Relaxed structures: TaNb3C2

Films of TaNb3C2 were cut with (010) or (100) faces. Each has the bulk's composition, and bare surfaces. Indices refer to the conventional cell of the ordered crystal (Pmn21). The in-plane lattice was held at the bulk's, and all atoms relaxed.

The (010) surface of TaNb3C2 (Pmn21), 10.9 Å film, relaxed in r2SCAN:
12
Lattice="4.9687 0 0 0 3.0848 0 0 0 22.8623" pbc="T T F"
Nb 3.815 0 6.663
C 2.545 1.542 7.265
Nb 1.282 0 8.13
Ta 3.705 1.542 9.225
C 2.413 0 10.037
Nb 1.145 1.542 10.907
Nb 3.629 0 11.956
C 4.897 1.542 12.825
Ta 1.221 0 13.637
Nb 3.767 1.542 14.732
C 0.061 0 15.598
Nb 1.331 1.542 16.199

The (010) surface of TaNb3C2 (Pmn21), 10.9 Å film, relaxed in PBEsol:
12
Lattice="4.9404 0 0 0 3.0682 0 0 0 22.8623" pbc="T T F"
Nb 3.797 0 6.706
C 2.523 1.534 7.293
Nb 1.282 0 8.171
Ta 3.684 1.534 9.237
C 2.398 0 10.056
Nb 1.137 1.534 10.921
Nb 3.607 0 11.942
C 4.868 1.534 12.806
Ta 1.214 0 13.626
Nb 3.752 1.534 14.691
C 0.053 0 15.569
Nb 1.327 1.534 16.156
